MoCoPt2 (P4/mmm)

This crystal was modelled from MnCoNi2 (P4/mmm) by replacing Mn by Mo, then replacing Ni by Pt.

GPAW relaxed the cell in PBEsol, with GPAW's PBE PAW data sets, plane waves to 650 eV, Gaussian smearing of 0.1 eV. That geometry also served for MS1 (VASP). A copy was also relaxed with the machine-learned potential MACE-MPA-0 and r2SCAN (VASP).

Computing times, on virtual CPUs of a shared AMD EPYC server
Method | k-points | One run
PBEsol (GPAW) | 11×11×10 | 2.2 min on 8 CPUs
r2SCAN (VASP) | 11×11×10 | not given
MS1 (VASP) | 11×11×10 | not given
MACE-MPA-0 | n/a | under 1 s on 1 CPU
PBEsol+DMFT (w2dynamics) | 16×16×16 | not given
One run is the wall time to compute the 4-atom cell from scratch, at fixed geometry with those k-points, plus any analysis of its bands, orbitals and charges, which differs between methods. DMFT's k-points and times are for primitive cells, which can have fewer atoms, and one run covers its bands and all the iterations of its loop.

The Fermi velocity is from interpolated bands, which at times puts it 10 to 20% too low. MS1 is a meta-GGA “made simple”, with one fitted parameter. The density of states is a broadened average over interpolated bands, and can be 20% or more from the value at the Fermi level itself. Bulk MoCoPt2 was computed with parallel spins. At its relaxed geometry under PBEsol, one antiparallel start ends within 15 meV per magnetic atom, so the true order is left open.

The crystal is tetragonal (P4/mmm). Its primitive cell in fractional coordinates:
a, b, c = 3.784, 3.784, 3.871 Å; α, β, γ = 90°, 90°, 90°
Mo 0 0 0
Co 0.5 0.5 0
Pt 0 0.5 0.5
Pt 0.5 0 0.5

Property | PBEsol | MACE-MPA-0 | r2SCAN | MS1
Formation energy (eV/atom) | −0.093 | −0.084 | n/a | n/a
Spin moment per atom (μB) | 0.32 | n/a | 0.71 | 0.66
Volume per atom (Å³) | 13.85 | 14.38 | n/a | n/a
Bulk modulus (GPa) | n/a | 258 | n/a | n/a
Density of states at E_F (states/eV per atom) | 1.31 | n/a | 0.91 | 0.82
Mean Fermi velocity (10⁵ m/s) | 2.6 | n/a | 3.2 | 3.3

It has no band gap in PBEsol, and the states at the Fermi level are mainly Mo d, Co d and Pt d. Dynamical mean-field theory (PBEsol+DMFT in w2dynamics; U = 7.3 eV and J = 0.88 eV on Co d; U = 3.2 eV and J = 0.53 eV on Mo d) describes the paramagnet at 600 K. Such results depend on U and J. The paramagnet is a Fermi liquid. It has a mass enhancement of 1.5 and no large unscreened d moment.

At 0 K, MACE-MPA-0 finds a vibration that is very soft or unstable.